Relaxed structures from a DFT study of As on Ga's site in GaP (F-43m)

They can include metastable forms and reference structures, such as a clean host or a free molecule. Learned potentials proposed many of the starting structures, and made any amorphous part.

A periodic cell (AsGa26P27, charge +2), relaxed in r2SCAN:
54
Lattice="-8.178 0 8.178 0 8.178 8.178 -8.178 8.178 0" pbc="T T T"
Ga -2.753 2.756 0.047
Ga -5.433 5.433 0.058
Ga -2.741 0.05 2.743
Ga -5.442 2.721 2.734
Ga -8.117 5.431 2.748
Ga -2.731 5.436 2.733
Ga -0.048 2.753 2.751
Ga -5.424 8.12 2.756
P -4.086 4.077 4.092
P -6.81 6.812 4.114
P -9.531 9.535 4.107
Ga -5.435 0.05 5.435
Ga -2.731 2.721 5.449
Ga -8.129 2.756 5.424
Ga -5.443 5.435 5.449
Ga -0.056 5.434 5.432
Ga -2.757 8.123 5.421
Ga -10.9 5.473 5.457
Ga -8.175 8.178 5.47
Ga -5.468 10.903 5.465
P -6.821 4.103 6.822
P -9.539 6.818 6.817
P -4.108 6.816 6.815
P -12.252 9.534 6.825
P -6.815 9.54 6.818
P -9.538 12.243 6.817
Ga -5.427 2.753 8.132
Ga -2.744 5.434 8.123
As -8.18 0.018 8.177
Ga -8.178 5.473 8.178
Ga -10.887 8.178 8.18
Ga -5.469 8.179 8.176
Ga -8.177 10.889 8.179
P -9.535 4.104 9.535
P -12.244 6.814 9.544
P -6.816 6.818 9.539
P -9.539 9.539 9.54
P -4.102 9.534 9.533
P -6.812 12.24 9.544
P -9.531 14.99 9.538
P -14.981 9.541 9.554
P -12.261 12.279 9.555
Ga -5.458 5.472 10.898
Ga -8.18 8.178 10.886
Ga -10.892 10.903 10.888
P -9.542 6.815 12.246
P -6.822 9.534 12.252
P -12.269 9.567 12.265
P -14.979 12.278 12.273
P -9.558 12.279 12.26
P -12.266 14.994 12.266
P -9.552 9.546 14.979
P -12.275 12.279 14.978
P -14.998 14.991 15.001

A periodic cell (AsGa26P27), relaxed in r2SCAN:
54
Lattice="-8.178 0 8.178 0 8.178 8.178 -8.178 8.178 0" pbc="T T T"
Ga -2.709 2.702 0.033
Ga -0.019 2.732 2.729
Ga -5.478 2.788 2.702
Ga -5.449 8.167 2.729
Ga -2.807 0.031 2.789
P -4.093 4.113 4.083
P -6.838 6.824 4.088
P -9.563 9.562 4.098
Ga -5.387 0.032 5.377
Ga -5.463 5.468 5.442
Ga -8.194 8.196 5.45
Ga -8.144 2.704 5.468
Ga -2.712 2.781 5.464
Ga -10.9 5.443 5.455
Ga -2.71 8.14 5.471
Ga -5.448 10.894 5.453
P -6.812 4.098 6.815
P -9.542 6.816 6.812
P -4.105 6.81 6.83
P -6.824 9.547 6.818
P -12.253 9.564 6.794
P -9.528 12.325 6.827
Ga -5.447 2.734 8.157
Ga -2.769 5.449 8.214
Ga -8.181 5.458 8.177
Ga -10.903 8.195 8.162
Ga -5.461 8.19 8.184
Ga -8.184 10.927 8.172
As -8.125 16.211 8.231
P -9.542 4.096 9.545
P -12.266 6.825 9.52
P -6.814 6.812 9.541
P -9.537 9.547 9.533
P -6.84 12.33 9.515
P -14.977 9.589 9.551
P -4.117 9.561 9.557
P -12.286 12.238 9.552
P -9.743 14.955 9.705
Ga -5.454 5.449 10.902
Ga -10.911 5.469 10.894
Ga -8.171 8.189 10.895
Ga -10.903 10.895 10.908
Ga -8.229 13.636 10.932
P -6.799 9.559 12.242
P -14.981 12.238 12.249
P -9.526 6.812 12.255
P -12.249 9.522 12.284
P -9.541 12.227 12.3
P -12.266 14.969 12.27
Ga -8.14 5.45 13.59
P -14.824 14.955 14.799
P -9.496 9.504 15.038
P -12.232 12.225 14.992
Ga -13.597 13.633 16.308

A periodic cell (AsGa26P27, charge -2, atomic moments summing to 0.9 μB), relaxed in r2SCAN:
54
Lattice="-8.178 0 8.178 0 8.178 8.178 -8.178 8.178 0" pbc="T T T"
Ga -5.485 2.815 2.68
Ga -2.817 0.084 2.804
P -4.092 4.156 4.072
P -6.835 6.857 4.07
P -9.552 9.615 4.094
Ga -5.362 0.097 5.349
Ga -5.47 5.51 5.448
Ga -8.193 8.225 5.435
Ga -2.693 2.836 5.472
P -6.811 4.103 6.801
P -9.543 6.834 6.798
P -4.083 6.849 6.819
P -12.248 9.618 6.793
P -6.814 9.582 6.808
P -9.51 12.397 6.832
Ga -13.58 5.481 8.099
Ga -10.902 8.226 8.147
Ga -5.504 2.712 8.209
Ga -8.177 5.46 8.166
Ga -2.767 5.492 8.246
Ga -5.447 8.215 8.18
Ga -8.173 10.977 8.164
As -8.036 15.541 8.269
P -15.072 9.488 9.435
P -9.542 4.098 9.528
P -6.808 6.829 9.535
P -12.264 6.856 9.505
P -9.531 9.587 9.526
P -4.101 9.607 9.536
P -12.296 12.241 9.536
P -6.834 12.38 9.508
P -9.795 14.965 9.776
Ga -8.137 2.699 10.828
Ga -13.672 8.243 10.839
Ga -10.892 5.505 10.874
Ga -8.162 8.217 10.893
Ga -10.917 10.918 10.921
Ga -13.625 13.628 10.905
Ga -8.251 13.664 10.933
P -6.81 9.61 12.242
P -14.993 12.228 12.222
P -9.522 6.851 12.257
P -12.253 9.509 12.263
P -9.524 12.228 12.305
P -12.266 15.01 12.262
Ga -8.104 5.486 13.568
Ga -13.597 10.916 13.601
Ga -10.904 13.623 13.615
Ga -10.833 8.238 13.687
Ga -8.216 10.854 13.704
P -14.718 14.936 14.703
P -12.212 12.226 14.994
P -9.403 9.423 15.122
Ga -10.821 10.85 16.303

A periodic cell (AsGa26P27, charge -4), relaxed in r2SCAN:
54
Lattice="-8.178 0 8.178 0 8.178 8.178 -8.178 8.178 0" pbc="T T T"
Ga -5.494 2.776 2.743
Ga -8.148 10.866 2.733
P -4.119 4.157 4.104
P -6.848 6.853 4.06
P -9.597 9.561 4.099
Ga -2.762 2.772 5.475
Ga -5.496 5.525 5.482
Ga -8.216 8.204 5.45
Ga -6.055 0.385 6.055
P -6.849 4.127 6.849
P -9.592 6.825 6.817
P -4.074 6.851 6.84
P -6.84 9.557 6.838
P -9.546 12.31 6.801
P -12.331 9.647 6.883
Ga -8.219 5.483 8.222
Ga -10.978 8.203 8.183
Ga -5.456 8.204 8.215
Ga -2.721 10.86 8.159
Ga -8.214 10.955 8.199
Ga -10.853 13.683 8.242
Ga -13.698 10.934 8.3
P -15.15 9.514 9.448
P -12.334 6.848 9.538
P -12.25 12.268 9.528
P -6.819 12.316 9.528
P -9.476 15.135 9.459
P -9.571 4.09 9.579
P -6.816 6.826 9.6
P -9.553 9.538 9.556
P -4.105 9.56 9.597
Ga -13.713 8.304 10.839
Ga -8.258 13.683 10.841
Ga -10.908 5.528 10.903
Ga -10.921 10.911 10.928
Ga -13.603 13.561 10.913
Ga -10.881 16.293 10.878
Ga -8.187 8.202 10.986
P -12.172 14.881 12.18
P -9.543 6.843 12.338
P -12.278 9.533 12.287
P -6.884 9.649 12.333
P -15.046 12.245 12.279
P -9.518 12.261 12.26
Ga -13.626 10.93 13.636
Ga -10.905 13.556 13.607
Ga -10.84 8.3 13.721
Ga -8.301 10.92 13.714
Ga -16.165 13.832 13.75
P -13.764 14.668 13.762
P -12.261 12.236 15.056
P -9.443 9.49 15.175
As -15.741 15.346 15.738
Ga -13.742 13.834 16.152

A periodic cell (AsGa26P27, charge -3, atomic moments summing to 0.5 μB), relaxed in r2SCAN:
54
Lattice="-8.178 0 8.178 0 8.178 8.178 -8.178 8.178 0" pbc="T T T"
Ga -5.456 2.791 2.677
P -4.101 4.149 4.084
P -6.842 6.863 4.067
P -9.546 9.579 4.06
Ga -5.329 0.239 5.365
Ga -2.706 2.779 5.439
Ga -8.21 8.219 5.447
Ga -8.242 2.713 5.536
Ga -5.478 5.524 5.46
Ga -0.043 5.654 5.62
P -6.825 4.127 6.827
P -9.568 6.838 6.824
P -4.084 6.853 6.834
P -6.829 9.57 6.826
P -9.58 12.293 6.83
P -12.25 9.671 6.85
As -7.869 15.228 7.794
Ga -8.2 5.476 8.206
Ga -13.726 5.624 8.158
Ga -10.935 8.222 8.18
Ga -5.452 8.217 8.205
Ga -8.207 10.941 8.185
Ga -10.939 13.639 8.241
Ga -5.537 2.738 8.271
P -15.128 9.469 9.408
P -4.062 9.574 9.546
P -6.841 12.322 9.53
P -9.549 15.01 9.515
P -9.542 4.088 9.559
P -6.816 6.838 9.577
P -12.303 6.886 9.558
P -9.562 9.579 9.57
P -12.317 12.286 9.582
Ga -10.898 5.505 10.88
Ga -8.177 8.218 10.938
Ga -13.706 8.315 10.855
Ga -16.267 10.878 10.861
Ga -8.25 13.657 10.911
Ga -10.861 16.334 10.867
Ga -10.947 10.936 10.951
Ga -13.672 13.632 11.002
P -12.227 15.033 12.246
P -9.567 6.876 12.288
P -12.3 9.561 12.307
P -6.823 9.653 12.252
P -15.102 12.274 12.305
P -9.553 12.274 12.31
Ga -13.639 10.985 13.641
Ga -10.861 8.293 13.696
Ga -10.965 13.619 13.667
P -14.188 14.58 14.184
P -9.381 9.418 15.128
P -12.245 12.236 15.093
Ga -10.815 10.85 16.295

A periodic cell (AsGa26P27, charge -1, atomic moments summing to 0.5 μB), relaxed in r2SCAN:
54
Lattice="-8.178 0 8.178 0 8.178 8.178 -8.178 8.178 0" pbc="T T T"
As -7.781 7.68 0.389
P -4.112 4.133 4.067
P -6.842 6.842 4.083
P -9.581 9.569 4.078
Ga -2.734 2.79 5.44
Ga -5.478 5.486 5.442
Ga -8.208 8.207 5.438
P -6.828 4.102 6.8
P -9.559 6.826 6.798
P -4.106 6.828 6.817
P -12.273 9.572 6.774
P -6.836 9.559 6.806
P -9.55 12.333 6.809
Ga -5.471 2.74 8.148
Ga -10.917 8.208 8.149
Ga -8.19 5.465 8.164
Ga -2.782 5.465 8.205
Ga -5.468 8.197 8.174
Ga -8.198 10.94 8.157
P -9.555 4.102 9.525
P -12.268 6.839 9.515
P -6.826 6.821 9.532
P -9.549 9.56 9.521
P -4.125 9.579 9.535
P -12.296 12.24 9.537
P -6.852 12.333 9.504
P -14.931 9.596 9.595
P -9.741 14.933 9.708
Ga -8.207 2.736 10.879
Ga -5.47 5.446 10.887
Ga -10.911 5.483 10.879
Ga -13.6 8.192 10.931
Ga -8.183 8.198 10.891
Ga -2.822 8.215 10.933
Ga -10.913 10.908 10.913
Ga -5.493 10.971 10.864
Ga -8.229 13.638 10.931
P -6.822 9.58 12.235
P -14.998 12.239 12.238
P -12.287 14.98 12.249
P -9.538 6.828 12.254
P -12.228 9.532 12.306
P -9.545 12.23 12.3
Ga -5.421 8.217 13.536
Ga -8.151 5.464 13.579
Ga -13.622 10.908 13.622
Ga -10.918 13.618 13.616
Ga -10.834 8.208 13.703
Ga -8.217 10.853 13.682
P -14.818 14.93 14.8
P -12.231 12.227 14.989
P -9.412 9.442 15.127
Ga -10.855 10.851 16.319
Ga -13.596 13.632 16.309

A periodic cell (AsGa26P27, charge -1, atomic moments summing to 0.5 μB), relaxed in r2SCAN:
54
Lattice="-8.178 0 8.178 0 8.178 8.178 -8.178 8.178 0" pbc="T T T"
Ga -2.718 2.739 0.057
Ga -5.485 2.814 2.745
Ga -5.539 8.218 2.682
Ga -2.809 0.078 2.849
Ga -8.254 5.473 2.795
P -4.095 4.145 4.123
P -6.857 6.844 4.109
P -9.553 9.601 4.131
Ga -13.527 8.234 5.421
Ga -8.168 2.721 5.518
Ga -2.7 2.816 5.503
Ga -10.914 5.447 5.482
Ga -5.482 5.498 5.476
Ga -8.207 8.213 5.48
Ga -2.761 8.192 5.475
Ga -5.465 10.915 5.465
P -6.818 4.112 6.848
P -9.56 6.833 6.84
P -12.249 9.609 6.838
P -4.111 6.831 6.86
P -6.839 9.575 6.851
P -9.532 12.379 6.864
As -0.279 7.728 7.977
Ga -13.607 5.49 8.152
Ga -8.188 5.48 8.204
Ga -10.911 8.22 8.197
Ga -5.466 8.215 8.214
Ga -13.698 10.872 8.234
Ga -8.196 10.966 8.205
Ga -10.96 13.652 8.263
P -15.131 9.485 9.453
P -9.55 4.125 9.577
P -6.823 6.841 9.575
P -12.277 6.85 9.552
P -9.54 9.576 9.569
P -4.125 9.591 9.594
P -12.324 12.233 9.559
P -6.844 12.36 9.554
P -9.797 14.952 9.8
Ga -10.91 5.507 10.932
Ga -8.174 8.221 10.943
Ga -16.341 10.89 10.879
Ga -10.941 10.911 10.934
Ga -13.637 13.634 10.924
P -9.539 6.853 12.299
P -12.315 9.528 12.269
P -6.792 9.581 12.295
P -15 12.25 12.257
P -9.556 12.224 12.329
P -12.265 14.987 12.296
Ga -8.131 5.491 13.622
P -14.799 14.983 14.815
P -9.571 9.549 15.024
P -12.258 12.241 15.024

A periodic cell (AsGa26P27, charge -2), relaxed in r2SCAN:
54
Lattice="-8.178 0 8.178 0 8.178 8.178 -8.178 8.178 0" pbc="T T T"
Ga -2.656 2.675 0.028
Ga -5.482 2.8 2.698
Ga -2.78 0.056 2.824
P -4.09 4.122 4.09
P -6.833 6.849 4.064
P -9.529 9.594 4.094
Ga -5.354 0.05 5.403
Ga -5.485 5.485 5.444
Ga -8.193 8.2 5.447
Ga -8.147 2.667 5.528
Ga -2.729 8.168 5.45
Ga -10.877 10.946 5.477
P -6.793 4.087 6.826
P -9.538 6.811 6.816
P -4.118 6.821 6.816
P -12.258 9.593 6.824
P -6.813 9.565 6.813
P -9.536 12.335 6.821
As -0.361 7.484 7.839
Ga -8.173 5.445 8.18
Ga -2.753 5.487 8.2
Ga -10.909 8.199 8.161
Ga -5.462 8.191 8.187
Ga -8.198 10.934 8.161
Ga -13.683 10.87 8.271
P -15.126 9.489 9.4
P -12.288 6.847 9.524
P -9.547 9.564 9.544
P -12.284 12.242 9.528
P -6.848 12.348 9.506
P -9.529 4.089 9.562
P -6.8 6.804 9.559
P -4.106 9.567 9.564
P -9.815 14.916 9.772
Ga -13.72 8.266 10.811
Ga -16.261 10.872 10.846
Ga -10.912 5.484 10.876
Ga -8.171 8.194 10.897
Ga -10.932 10.913 10.923
Ga -13.606 13.602 10.927
Ga -8.245 13.654 10.941
P -9.539 6.823 12.24
P -12.285 9.504 12.251
P -6.788 9.564 12.254
P -15.004 12.244 12.252
P -9.516 12.197 12.32
P -12.242 14.984 12.291
Ga -8.155 5.489 13.607
Ga -13.614 10.911 13.603
Ga -10.893 13.594 13.64
P -14.771 14.927 14.733
P -9.519 9.44 15.022
P -12.22 12.201 15.015
Ga -13.594 13.658 16.287

A periodic cell (AsGa26P27, charge -2), relaxed in r2SCAN:
54
Lattice="-8.178 0 8.178 0 8.178 8.178 -8.178 8.178 0" pbc="T T T"
Ga -5.446 2.846 2.692
Ga -8.232 5.537 2.743
Ga -10.919 8.238 2.804
P -4.069 4.174 4.089
P -6.818 6.897 4.066
P -9.52 9.632 4.089
Ga -5.324 0.144 5.4
Ga -5.464 5.536 5.445
Ga -8.18 8.255 5.448
Ga -8.13 2.733 5.505
Ga -2.689 2.808 5.475
Ga -10.878 5.471 5.468
P -6.78 4.141 6.828
P -9.526 6.87 6.824
P -4.097 6.873 6.817
P -6.801 9.614 6.815
P -12.243 9.657 6.839
P -9.542 12.369 6.833
As -0.247 7.513 7.74
Ga -13.539 5.505 8.121
Ga -10.802 2.694 8.199
Ga -8.163 5.494 8.185
Ga -2.76 5.52 8.223
Ga -5.441 8.248 8.188
Ga -10.894 8.255 8.172
Ga -8.177 10.99 8.168
Ga -13.676 10.932 8.278
P -15.112 9.544 9.415
P -12.268 6.893 9.533
P -6.818 12.395 9.51
P -9.506 4.119 9.558
P -6.784 6.854 9.554
P -9.528 9.623 9.551
P -4.074 9.602 9.566
P -12.288 12.303 9.556
P -9.727 15.013 9.677
Ga -13.708 8.309 10.812
Ga -10.887 5.518 10.865
Ga -8.15 8.241 10.891
Ga -16.238 10.921 10.868
Ga -10.927 10.961 10.929
Ga -13.619 13.66 10.959
P -9.531 6.875 12.226
P -6.769 9.621 12.243
P -12.283 9.556 12.25
P -15.024 12.308 12.283
P -9.508 12.262 12.301
P -12.228 15.037 12.297
Ga -10.901 8.22 13.608
Ga -13.608 10.972 13.602
Ga -8.192 5.577 13.656
P -14.63 14.887 14.649
P -9.483 9.472 14.996
P -12.177 12.227 15.015

A periodic cell (AsGa63P64, charge +2), relaxed in r2SCAN:
128
Lattice="-10.904 0 10.904 0 10.904 10.904 -10.904 10.904 0" pbc="T T T"
Ga -2.754 2.753 0.048
Ga -5.453 5.453 0.009
Ga -8.155 8.154 0.055
Ga -2.748 0.05 2.749
Ga -5.46 2.732 2.734
Ga -8.167 5.439 2.737
Ga -2.734 5.458 2.734
Ga -10.849 8.154 2.749
Ga -5.441 8.165 2.736
Ga -0.049 2.752 2.753
Ga -8.152 10.85 2.753
P -4.089 4.087 4.089
P -6.813 6.811 4.092
P -9.536 9.537 4.108
P -12.266 12.267 4.105
Ga -8.169 2.732 5.443
Ga -2.736 8.166 5.441
Ga -5.452 0.003 5.452
Ga -2.735 2.733 5.461
Ga -5.452 5.448 5.452
Ga -10.895 5.453 5.451
Ga -0.008 5.453 5.452
Ga -13.627 8.182 5.457
Ga -8.167 8.165 5.464
Ga -10.902 10.904 5.466
Ga -5.452 10.892 5.452
Ga -8.181 13.628 5.459
P -6.815 4.087 6.815
P -9.541 6.812 6.817
P -4.091 6.811 6.813
P -12.266 9.541 6.817
P -6.814 9.54 6.816
P -14.994 12.264 6.815
P -9.54 12.267 6.819
P -12.266 14.992 6.814
Ga -2.754 10.852 8.15
Ga -8.156 0.05 8.155
Ga -5.444 2.732 8.17
Ga -10.856 2.753 8.151
Ga -2.737 5.44 8.168
Ga -13.628 5.46 8.18
Ga -8.17 5.458 8.171
Ga -16.352 8.182 8.181
Ga -10.902 8.179 8.179
Ga -5.462 8.166 8.169
Ga -0.054 8.154 8.154
Ga -13.629 10.906 8.179
Ga -8.179 10.9 8.179
Ga -10.907 13.629 8.179
Ga -5.46 13.628 8.181
Ga -8.182 16.352 8.182
P -9.542 4.101 9.542
P -12.267 6.818 9.541
P -6.816 6.813 9.542
P -14.991 9.541 9.542
P -9.541 9.54 9.542
P -4.106 9.538 9.537
P -17.704 12.267 9.542
P -12.267 12.266 9.541
P -6.819 12.267 9.54
P -14.995 14.991 9.543
P -9.541 14.99 9.541
P -12.27 17.7 9.538
As -10.905 0.01 10.902
Ga -8.153 2.752 10.856
Ga -10.904 5.467 10.904
Ga -5.452 5.453 10.896
Ga -13.63 8.179 10.906
Ga -8.179 8.179 10.902
Ga -2.749 8.154 10.851
Ga -16.342 10.904 10.906
Ga -10.904 10.904 10.904
Ga -5.466 10.904 10.902
Ga -13.629 13.629 10.901
Ga -8.179 13.629 10.907
Ga -10.904 16.342 10.904
P -12.267 4.102 12.266
P -14.991 6.813 12.267
P -9.541 6.818 12.267
P -17.701 9.537 12.272
P -12.267 9.54 12.267
P -6.817 9.541 12.266
P -20.441 12.266 12.273
P -14.99 12.267 12.268
P -9.541 12.266 12.267
P -4.103 12.266 12.266
P -17.723 14.989 12.274
P -12.267 14.99 12.267
P -6.813 14.991 12.266
P -14.985 17.727 12.271
P -9.537 17.698 12.271
P -12.261 20.445 12.263
Ga -8.181 5.46 13.627
Ga -10.906 8.18 13.629
Ga -5.457 8.182 13.627
Ga -13.629 10.9 13.629
Ga -8.179 10.906 13.629
Ga -16.349 13.628 13.627
Ga -10.901 13.629 13.629
Ga -13.627 16.353 13.626
P -12.266 6.813 14.991
P -14.993 9.54 14.993
P -9.542 9.542 14.991
P -17.724 12.273 14.988
P -12.268 12.267 14.989
P -6.814 12.264 14.993
P -20.437 14.989 14.99
P -14.993 14.995 14.992
P -9.542 14.991 14.995
P -17.718 17.72 14.994
P -12.271 17.727 14.985
P -14.986 20.44 14.986
Ga -10.906 10.905 16.342
Ga -13.627 13.628 16.348
Ga -8.181 8.182 16.351
Ga -16.356 16.357 16.356
P -12.271 9.538 17.701
P -14.99 12.275 17.722
P -9.542 12.267 17.704
P -17.72 14.995 17.719
P -12.275 14.99 17.721
P -20.441 17.726 17.727
P -14.995 17.72 17.718
P -17.727 20.44 17.727
P -12.273 12.268 20.439
P -14.991 14.99 20.437
P -17.728 17.726 20.442
P -20.45 20.444 20.45

A periodic cell (AsGa63P64), relaxed in r2SCAN:
128
Lattice="-10.904 0 10.904 0 10.904 10.904 -10.904 10.904 0" pbc="T T T"
Ga -2.729 2.726 0.02
Ga -5.462 2.734 2.728
Ga -0.021 2.745 2.741
Ga -2.733 5.457 2.729
Ga -8.18 10.9 2.724
Ga -2.788 0.011 2.781
P -4.094 4.093 4.092
P -6.822 6.821 4.082
P -9.551 9.541 4.083
P -12.276 12.269 4.096
Ga -8.177 2.734 5.442
Ga -5.456 5.461 5.449
Ga -8.183 8.181 5.448
Ga -2.728 8.178 5.45
Ga -10.905 16.347 5.449
Ga -2.73 2.731 5.458
Ga -10.908 10.904 5.453
Ga -5.449 10.9 5.455
Ga -8.18 13.626 5.451
P -6.813 4.093 6.81
P -9.543 6.814 6.813
P -4.089 6.818 6.816
P -12.27 9.539 6.816
P -6.818 9.54 6.813
P -14.994 12.268 6.814
P -9.543 12.264 6.814
P -12.269 14.994 6.82
Ga -8.123 0.011 8.117
Ga -10.885 2.726 8.176
Ga -5.446 2.732 8.174
Ga -13.624 5.441 8.184
Ga -8.175 5.457 8.172
Ga -2.721 5.46 8.183
Ga -10.904 8.178 8.177
Ga -5.455 8.178 8.176
Ga -13.631 10.906 8.177
Ga -8.181 10.902 8.177
Ga -2.718 10.884 8.187
Ga -10.903 13.63 8.178
Ga -5.449 13.623 8.181
Ga -8.175 16.348 8.174
P -9.54 4.098 9.536
P -12.267 6.815 9.541
P -6.815 6.813 9.54
P -14.993 9.539 9.538
P -9.543 9.539 9.542
P -4.093 9.536 9.547
P -17.712 12.269 9.532
P -12.269 12.269 9.54
P -6.818 12.263 9.542
P -14.988 14.994 9.539
P -9.542 14.995 9.541
P -12.263 17.735 9.545
Ga -8.163 2.746 10.882
Ga -10.905 5.455 10.904
Ga -13.632 8.178 10.904
Ga -8.178 8.177 10.902
Ga -16.355 10.904 10.899
Ga -10.906 10.905 10.902
Ga -5.457 10.903 10.907
Ga -13.63 13.631 10.905
Ga -8.181 13.63 10.902
Ga -16.36 16.347 10.904
Ga -5.448 16.346 10.904
Ga -10.906 16.361 10.902
Ga -13.664 19.06 10.918
As -10.881 21.732 10.928
P -12.272 4.097 12.269
P -14.996 6.814 12.265
P -9.542 6.815 12.266
P -17.724 9.541 12.257
P -12.267 9.539 12.265
P -6.818 9.538 12.269
P -20.411 12.347 12.298
P -14.994 12.264 12.265
P -9.543 12.267 12.265
P -4.101 12.271 12.273
P -17.717 14.989 12.264
P -12.267 14.995 12.266
P -6.824 14.996 12.267
P -15.011 17.696 12.272
P -9.552 17.742 12.256
P -12.43 20.371 12.405
Ga -8.182 5.446 13.626
Ga -16.36 8.181 13.625
Ga -10.906 8.177 13.63
Ga -5.457 8.172 13.63
Ga -13.631 10.902 13.628
Ga -8.179 10.907 13.629
Ga -16.357 13.625 13.629
Ga -10.906 13.63 13.627
Ga -13.634 16.348 13.634
Ga -8.191 16.371 13.618
Ga -10.929 19.071 13.65
P -12.268 6.813 14.993
P -14.995 9.54 14.991
P -9.539 9.538 14.99
P -17.719 12.261 14.993
P -12.267 12.263 14.991
P -6.816 12.268 14.992
P -20.448 14.989 14.995
P -14.995 14.981 14.998
P -9.542 14.996 14.985
P -17.722 17.708 14.99
P -12.272 17.698 15.007
P -15.016 20.432 15.016
Ga -8.178 8.172 16.351
Ga -10.901 10.903 16.351
Ga -13.627 13.623 16.36
Ga -10.904 16.346 16.36
Ga -16.356 16.35 16.356
Ga -13.631 19.075 16.361
Ga -16.356 21.8 16.356
P -12.261 9.536 17.715
P -14.984 12.257 17.728
P -9.535 12.27 17.708
P -17.714 14.981 17.718
P -12.262 14.981 17.724
P -20.441 17.696 17.702
P -14.988 17.705 17.724
P -17.696 20.433 17.696
Ga -10.89 8.158 19.05
Ga -16.351 19.075 19.081
P -20.307 20.372 20.285
P -12.268 12.291 20.445
P -17.705 17.698 20.44
P -14.989 14.982 20.45
Ga -19.061 19.07 21.784

A periodic cell (AsGa63P64, charge -2), relaxed in r2SCAN:
128
Lattice="-10.904 0 10.904 0 10.904 10.904 -10.904 10.904 0" pbc="T T T"
Ga -5.447 2.726 2.726
Ga -8.178 5.47 2.713
Ga -10.909 8.187 2.743
Ga -13.643 10.929 2.789
P -4.082 4.092 4.089
P -6.808 6.821 4.086
P -9.525 9.559 4.073
P -12.239 12.296 4.088
Ga -8.17 2.728 5.449
Ga -8.181 8.19 5.442
Ga -10.899 10.906 5.44
Ga -5.443 5.458 5.454
Ga -13.615 13.634 5.451
P -6.804 4.091 6.814
P -9.532 6.811 6.812
P -4.074 6.817 6.82
P -12.26 9.54 6.812
P -6.809 9.538 6.81
P -14.985 12.271 6.811
P -9.533 12.268 6.813
P -12.262 14.996 6.814
Ga -10.873 2.725 8.205
Ga -8.172 5.447 8.186
Ga -16.349 8.173 8.177
Ga -10.899 8.174 8.174
Ga -5.449 8.179 8.185
Ga -18.998 10.927 8.152
Ga -13.626 10.905 8.174
Ga -8.169 10.905 8.175
Ga -2.71 10.892 8.188
Ga -16.344 13.634 8.186
Ga -10.896 13.635 8.175
Ga -13.605 16.361 8.193
P -12.256 6.808 9.543
P -6.807 6.807 9.543
P -14.984 9.54 9.542
P -9.531 9.536 9.54
P -4.093 9.535 9.543
P -12.259 12.266 9.541
P -6.803 12.267 9.542
P -14.982 14.998 9.538
P -9.533 14.995 9.543
P -12.255 17.736 9.546
P -9.509 4.083 9.557
P -17.706 12.296 9.558
As -0.414 10.353 10.465
Ga -13.594 2.728 10.925
Ga -10.893 5.437 10.907
Ga -19.023 8.178 10.879
Ga -13.624 8.173 10.904
Ga -8.166 8.173 10.907
Ga -16.355 10.908 10.901
Ga -10.897 10.9 10.904
Ga -5.439 10.901 10.907
Ga -13.624 13.635 10.904
Ga -8.17 13.63 10.904
Ga -16.364 16.333 10.918
Ga -10.901 16.367 10.898
Ga -13.638 19.082 10.916
Ga -19.118 13.589 10.986
P -20.532 12.208 12.165
P -12.24 4.08 12.29
P -14.985 6.81 12.269
P -9.528 6.808 12.271
P -12.258 9.536 12.271
P -6.802 9.537 12.273
P -17.717 9.558 12.272
P -14.984 12.27 12.269
P -9.534 12.264 12.27
P -4.076 12.27 12.278
P -17.718 14.984 12.265
P -12.258 14.997 12.267
P -6.809 14.996 12.267
P -15.013 17.69 12.254
P -9.533 17.747 12.251
P -12.443 20.341 12.439
Ga -13.611 5.446 13.628
Ga -16.354 8.188 13.62
Ga -10.892 8.171 13.636
Ga -13.624 10.905 13.633
Ga -8.165 10.9 13.636
Ga -19.141 10.982 13.557
Ga -21.711 13.587 13.583
Ga -16.36 13.63 13.634
Ga -10.899 13.633 13.632
Ga -19.066 16.344 13.641
Ga -13.633 16.361 13.627
Ga -16.339 19.07 13.633
P -12.258 6.807 14.995
P -14.988 9.538 14.993
P -9.528 9.538 14.999
P -17.727 12.251 14.977
P -12.256 12.267 14.998
P -6.803 12.266 14.996
P -20.438 14.983 14.99
P -14.979 14.984 14.995
P -9.529 14.999 14.988
P -17.712 17.722 15.002
P -12.252 17.7 15.001
P -14.995 20.445 15.009
Ga -16.363 10.908 16.341
Ga -19.067 13.63 16.347
Ga -21.786 16.334 16.343
Ga -13.621 19.075 16.349
Ga -13.611 8.182 16.354
Ga -10.893 10.901 16.362
Ga -13.626 13.623 16.37
Ga -16.348 16.349 16.354
Ga -10.905 16.345 16.362
Ga -19.081 19.07 16.377
Ga -16.34 21.788 16.355
P -12.257 9.54 17.711
P -15 12.246 17.706
P -9.518 12.269 17.721
P -17.711 14.991 17.726
P -12.244 14.976 17.731
P -20.46 17.694 17.7
P -14.98 17.71 17.721
P -17.686 20.444 17.701
Ga -16.337 13.625 19.075
Ga -13.617 16.34 19.082
Ga -19.082 16.366 19.071
Ga -21.789 19.107 19.091
P -20.221 20.323 20.248
P -12.326 12.33 20.38
P -17.682 17.686 20.444
P -14.969 14.974 20.452
Ga -16.33 16.335 21.798
